Relaxed structures: BaTiO3

One point defect at a time was put into BaTiO3: O vacancy (next to 1 Ti); O interstitial. The perfect cell has 30 atoms. Its lattice was held, and the atoms relaxed.

A neutral O interstitial in BaTiO3 (Amm2), 30-atom cell, relaxed in PBE (Quantum ESPRESSO):
31
Lattice="4.1552 -4.1185 3.9771 -4.1552 4.1185 3.9771 -8.2002 -4.1179 0" pbc="T T T"
O -6.292 -3.993 1.948
O -4.182 -2.056 1.936
Ti -2.031 1.977 1.932
O -2.062 -3.983 1.988
Ti -6.163 -2.194 2.035
Ti -2.143 -2.175 1.957
O -8.337 -2.035 1.976
O -0.129 -2.007 1.995
O -2.156 0.124 2.02
O -4.613 -6.103 2.584
O -2.063 -6.111 3.918
O -6.089 -2.027 3.882
Ba -4.192 -0.049 3.922
Ba -4.088 -4.074 4.027
Ba -0.023 -4.147 4.007
O -2.142 -1.998 3.975
Ba -0.088 -0.07 3.958
Ba -8.248 0.002 3.954
O -6.301 2.132 4.001
O -2.209 2.11 4.04
Ba -4.244 4.064 3.971
O 1.798 -2.01 4.088
O -7.872 -2.054 5.417
Ti -2.02 -2.139 5.941
Ti -2.388 1.915 5.884
O -6.112 -4.062 6.016
O -2.106 -3.999 5.958
Ti -6.006 -2.212 6.049
O -4.156 -2.004 5.956
O -0.171 -1.985 6.014
O -2.248 0.082 5.951
